Trigonal SnBi2S6 from first principles

The starting structure is that of SnP2S6 (R3), with P replaced by Bi.

PBE+D3(BJ): plane-wave DFT (VASP), gave the structure

Computing times, on virtual CPUs of a shared server
Method | k-points | One run
PBE+D3(BJ) (VASP) | 6×6×6 | 4.8 min on 1 CPU
One run is the wall time to compute the 9-atom cell from scratch, at fixed geometry with those k-points, plus any analysis of its bands, orbitals and charges, which differs between methods.

The density of states is a broadened average over interpolated bands, and can be 20% or more from the value at the Fermi level itself. The formation energy's elemental references include the S8 molecule. The k-mesh alone can make changes of about 3% in the density of states, so its trend here is hardly resolved.

The crystal is trigonal (R3). Its primitive cell in POSCAR format:
SnBi2S6
1.0
-3.2166 5.5713 0
3.2166 5.5713 0
0 -3.7142 -6.3427
S Sn Bi
6 1 2
Direct
0.2327 0.6379 0.7219
0.8513 0.2327 0.7219
0.6379 0.8513 0.7219
0.7362 0.3649 0.1723
0.0711 0.7362 0.1723
0.3649 0.0711 0.1723
0.6652 0.6652 0.9957
0.2943 0.2943 0.8828
0.4803 0.4803 0.441

Formation energy (eV/atom): PBE+D3(BJ) gives −0.190
Volume per atom (Å³): PBE+D3(BJ) gives 25.26
Density of states at E_F (states/eV per atom): PBE+D3(BJ) gives 0.47

It has no band gap in PBE+D3(BJ), and the states at the Fermi level are mainly S p.